Ti6Bi2P (P-62m)

The starting structure is a calculated one from the Open Quantum Materials Database.

r2SCAN: meta-GGA DFT (our DFT code), gave the structure
HSE06: hybrid DFT (our DFT code), at the r2SCAN geometry
PBEsol: plane-wave DFT (our DFT code), relaxed for itself
HSEsol+SOC: hybrid DFT (our DFT code), at the r2SCAN geometry

Computing times, on virtual CPUs of a shared AMD EPYC server
Method | k-points | One run
r2SCAN (our DFT code) | 5×5×9 | 52 s on 1 CPU
r2SCAN (VASP) | 5×5×9 | not given
PBEsol (our DFT code) | 5×5×9 | 28 s on 1 CPU
r2SCAN+D3(BJ) (our DFT code) | 5×5×9 | 32 s on 1 CPU
HSE06 (our DFT code) | 5×5×9 | 87 s on 6 CPUs
HSEsol+SOC (our DFT code) | 5×5×9 | 4.7 min on 16 CPUs
PBEsol+DMFT (w2dynamics) | 10×6×6 | not given
One run is the wall time to compute the 9-atom cell from scratch, at fixed geometry with those k-points, plus any analysis of its bands, orbitals and charges, which differs between methods. DMFT's k-points and times are for primitive cells, which can have fewer atoms, and one run covers its bands and all the iterations of its loop.

The formation energy's elemental references include orthorhombic P. HSE06 tends to make a metal's bands too wide and its moments too large, so a GGA is often nearer to measurement. HSEsol+SOC tends to make a metal's bands too wide and its moments too large, so a GGA is often nearer to measurement. HSEsol is HSE06's screened hybrid on PBEsol in place of PBE. The density of states is a broadened average over interpolated bands, and can be 20% or more from the value at the Fermi level itself.

The crystal is hexagonal (P-62m). Its primitive cell in POSCAR format:
Ti6Bi2P
1.0
7.2304 0 0
-3.6152 6.2617 0
0 0 3.6169
P Ti Bi
1 6 2
Direct
0 0 0.5
0 0.7678 0
0.7678 0 0
0.2322 0.2322 0
0 0.3609 0.5
0.3609 0 0.5
0.6391 0.6391 0.5
0.6667 0.3333 0
0.3333 0.6667 0

Property | Method and value
Formation energy (eV/atom) | r2SCAN gives −0.565, PBEsol gives −0.574
Volume per atom (Å³) | r2SCAN gives 18.19, PBEsol gives 17.70
Bulk modulus (GPa) | PBEsol gives 118
Density of states at E_F (states/eV per atom) | r2SCAN gives 0.87, HSE06 gives 0.55, PBEsol gives 0.93, HSEsol+SOC gives 0.56
Shear modulus (GPa) | PBEsol gives 48
Debye temperature from elasticity (K) | PBEsol gives 321
Highest phonon at Γ (cm⁻¹) | PBEsol gives 444

It has no band gap in r2SCAN, and the states at the Fermi level are mainly Ti d. It has none in HSE06 or HSEsol+SOC either. Dynamical mean-field theory (PBEsol+DMFT in w2dynamics; U = 3.7 eV and J = 0.57 eV on Ti d; a static U of 2 eV on P p) describes the paramagnet at 600 K. Such results depend on U and J, and some true Mott insulators stay metals. The paramagnet is a Fermi liquid. It has a mass enhancement of 1.2 and no large unscreened d moment.

At 0 K, PBEsol finds no imaginary vibration at the zone centre.